Relaxed structures: Y2CoPtC

In Y2CoPtC, one Co atom in 6 was replaced by Ni, Cu or Zn. All runs used one cell of 30 atoms, in which the atoms and the lattice relaxed.

Y2CoPtC (P4/mmm), relaxed in PBEsol:
{"group": "P4/mmm", "cell": {"a": 4.9, "c": 3.555}, "sites": [["C", "1b", 0, 0, 0.5], ["Co", "1a", 0, 0, 0], ["Pt", "1c", 0.5, 0.5, 0], ["Y", "2e", 0, 0.5, 0.5]]}

Ni substituting for Co in Y2CoPtC (P4/mmm), 1 in 6, relaxed in r2SCAN:
{"group": "I4/mmm", "cell": {"a": 7.008, "c": 21.416}, "sites": [["C", "4e", 0, 0, 0.0842], ["C", "4e", 0, 0, 0.2498], ["C", "4e", 0, 0, 0.4167], ["Co", "2b", 0, 0, 0.5], ["Co", "4e", 0, 0, 0.1669], ["Co", "4e", 0, 0, 0.3332], ["Ni", "2a", 0, 0, 0], ["Pt", "4c", 0, 0.5, 0], ["Pt", "8g", 0, 0.5, 0.1669], ["Y", "8f", 0.25, 0.25, 0.25], ["Y", "16m", 0.2494, 0.2494, 0.4162]]}

Ni substituting for Co in Y2CoPtC (P4/mmm), 1 in 6, relaxed in PBEsol:
{"group": "I4/mmm", "cell": {"a": 6.932, "c": 21.351}, "sites": [["C", "4e", 0, 0, 0.0841], ["C", "4e", 0, 0, 0.2499], ["C", "4e", 0, 0, 0.4167], ["Co", "2b", 0, 0, 0.5], ["Co", "4e", 0, 0, 0.1669], ["Co", "4e", 0, 0, 0.3332], ["Ni", "2a", 0, 0, 0], ["Pt", "4c", 0, 0.5, 0], ["Pt", "8g", 0, 0.5, 0.167], ["Y", "8f", 0.25, 0.25, 0.25], ["Y", "16m", 0.2494, 0.2494, 0.4162]]}

Cu substituting for Co in Y2CoPtC (P4/mmm), 1 in 6, relaxed in r2SCAN:
{"group": "I4/mmm", "cell": {"a": 7.008, "c": 21.499}, "sites": [["C", "4e", 0, 0, 0.0858], ["C", "4e", 0, 0, 0.2506], ["C", "4e", 0, 0, 0.4168], ["Co", "2b", 0, 0, 0.5], ["Co", "4e", 0, 0, 0.1683], ["Co", "4e", 0, 0, 0.3333], ["Cu", "2a", 0, 0, 0], ["Pt", "4c", 0, 0.5, 0], ["Pt", "8g", 0, 0.5, 0.1676], ["Y", "8f", 0.25, 0.25, 0.25], ["Y", "16m", 0.2488, 0.2488, 0.4155]]}

Cu substituting for Co in Y2CoPtC (P4/mmm), 1 in 6, relaxed in PBEsol:
{"group": "I4/mmm", "cell": {"a": 6.932, "c": 21.428}, "sites": [["C", "4e", 0, 0, 0.0855], ["C", "4e", 0, 0, 0.2506], ["C", "4e", 0, 0, 0.4168], ["Co", "2b", 0, 0, 0.5], ["Co", "4e", 0, 0, 0.1682], ["Co", "4e", 0, 0, 0.3332], ["Cu", "2a", 0, 0, 0], ["Pt", "4c", 0, 0.5, 0], ["Pt", "8g", 0, 0.5, 0.1678], ["Y", "8f", 0.25, 0.25, 0.25], ["Y", "16m", 0.2488, 0.2488, 0.4155]]}

Zn substituting for Co in Y2CoPtC (P4/mmm), 1 in 6, relaxed in r2SCAN:
{"group": "I4/mmm", "cell": {"a": 7.008, "c": 21.598}, "sites": [["C", "4e", 0, 0, 0.0873], ["C", "4e", 0, 0, 0.2517], ["C", "4e", 0, 0, 0.4169], ["Co", "2b", 0, 0, 0.5], ["Co", "4e", 0, 0, 0.17], ["Co", "4e", 0, 0, 0.3336], ["Pt", "4c", 0, 0.5, 0], ["Pt", "8g", 0, 0.5, 0.1684], ["Y", "8f", 0.25, 0.25, 0.25], ["Y", "16m", 0.2482, 0.2482, 0.4149], ["Zn", "2a", 0, 0, 0]]}

Zn substituting for Co in Y2CoPtC (P4/mmm), 1 in 6, relaxed in PBEsol:
{"group": "I4/mmm", "cell": {"a": 6.933, "c": 21.522}, "sites": [["C", "4e", 0, 0, 0.0869], ["C", "4e", 0, 0, 0.2516], ["C", "4e", 0, 0, 0.4168], ["Co", "2b", 0, 0, 0.5], ["Co", "4e", 0, 0, 0.1697], ["Co", "4e", 0, 0, 0.3335], ["Pt", "4c", 0, 0.5, 0], ["Pt", "8g", 0, 0.5, 0.1685], ["Y", "8f", 0.25, 0.25, 0.25], ["Y", "16m", 0.2483, 0.2483, 0.4148], ["Zn", "2a", 0, 0, 0]]}
